Relaxed structures: CsAlTe2

In CsAlTe2, one Te atom in 16 (4-fold site) was replaced by As, Sb or I. All runs used one cell of 32 atoms, in which the atoms and the lattice relaxed.

As substituting for Te (4-fold site) in CsAlTe2 (C2), 1 in 16, spin-polarized, relaxed in PBEsol:
32
Lattice="-0.796 8.0625 6.6243 -0.8188 -7.9909 6.5334 13.6571 0.0187 0.2111" pbc="T T T"
Te 12.046 -1.526 1.618
Cs 2.267 -0.069 1.821
As 7.899 -0.44 1.993
Al 13.235 -2.999 3.449
Al 6.469 0.97 3.385
Cs 3.807 -4.077 4.79
Cs 10.564 -0.114 4.822
Cs 3.831 3.944 4.825
Te 11.499 -4.274 4.925
Te 4.724 -0.313 4.89
Te 0.772 -1.504 5.027
Te 11.557 3.664 4.954
Te 7.652 2.462 5.227
Te 7.654 -5.677 5.287
Al -0.801 -2.983 6.527
Al 6.055 1.003 6.72
Al 5.991 -7.105 6.783
Al 12.84 5.027 6.778
Te 4.442 -5.46 8.164
Te 11.276 -1.484 8.223
Te 4.495 2.5 8.23
Te 0.529 -4.309 8.343
Cs 1.428 -0.042 8.417
Te 0.504 3.718 8.419
Cs 8.205 -3.971 8.555
Te 7.338 -0.318 8.573
Cs 8.188 4.079 8.606
Al -1.207 -3.026 9.812
Al 5.627 0.973 10.066
Cs 9.944 0.035 11.405
Te 3.839 -0.273 11.506
Te -0.029 -1.519 11.623

Sb substituting for Te (4-fold site) in CsAlTe2 (C2), 1 in 16, spin-polarized, relaxed in PBEsol:
32
Lattice="-0.535 7.8158 6.5895 -0.5604 -7.8441 6.6151 13.6516 0.0114 0.7571" pbc="T T T"
Cs 2.516 -0.108 1.771
Te 12.085 -1.486 2.197
Sb 7.904 -0.797 2.232
Al -0.249 -2.95 3.202
Al 6.521 0.885 3.761
Te 0.871 -1.355 4.955
Cs 3.817 3.83 5.196
Cs 3.799 -4.002 5.263
Cs 10.587 -0.31 5.426
Te 4.709 -0.21 5.353
Te 11.847 -4.379 5.488
Te 7.846 2.373 5.503
Te 11.83 3.46 5.451
Te 7.837 -5.486 5.628
Al -0.513 -2.96 6.503
Al 6.22 -6.966 7.112
Al 6.261 1.001 7.077
Al 13.115 4.886 7.233
Te 0.972 -4.185 8.279
Te 0.955 3.656 8.25
Cs 1.989 -0.093 8.382
Te 4.852 -5.306 8.644
Te 4.95 2.657 8.643
Te 11.577 -1.499 8.794
Te 7.55 -0.429 8.854
Cs 8.942 3.479 8.926
Cs 8.687 -4.067 8.952
Al -0.786 -2.974 9.799
Al 5.977 0.987 10.395
Te 0.313 -1.373 11.563
Te 4.149 -0.217 11.829
Cs 10.081 -0.296 12.008

I substituting for Te (4-fold site) in CsAlTe2 (C2), 1 in 16, spin-polarized, relaxed in PBEsol:
32
Lattice="-0.3471 7.882 6.723 -0.3768 -7.8438 6.6726 13.6306 0.0273 1.1471" pbc="T T T"
Cs 2.439 -0.171 1.775
Te 12.17 -1.442 2.725
I 8.304 -0.784 3.187
Al -0.178 -2.957 3.339
Al 6.565 0.93 4.121
Te 1.058 -1.426 5.084
Cs 3.951 3.879 5.296
Cs 4.019 -4.017 5.488
Te 7.918 -5.403 5.617
Te 7.892 2.579 5.639
Te 4.829 -0.169 5.704
Cs 10.786 -0.149 6.042
Te 11.889 -4.306 6.082
Te 11.885 3.574 6.106
Al -0.334 -2.978 6.683
Al -0.35 4.919 6.702
Al 6.45 -7.175 6.988
Al 6.435 1.15 7.306
Te 1.154 -4.216 8.462
Cs 2.139 -0.02 8.544
Te 1.136 3.676 8.462
Te 5.131 -5.678 8.781
Te 5.141 2.815 8.849
Cs 8.808 -3.992 8.975
Te 7.876 -0.239 8.987
Cs 9.21 3.574 9.136
Te 11.783 -1.49 9.414
Al -0.536 -2.957 10.03
Al 6.24 1.127 10.527
Te 0.64 -1.369 11.758
Te 4.38 -0.148 11.85
Cs 10.37 -0.193 12.658
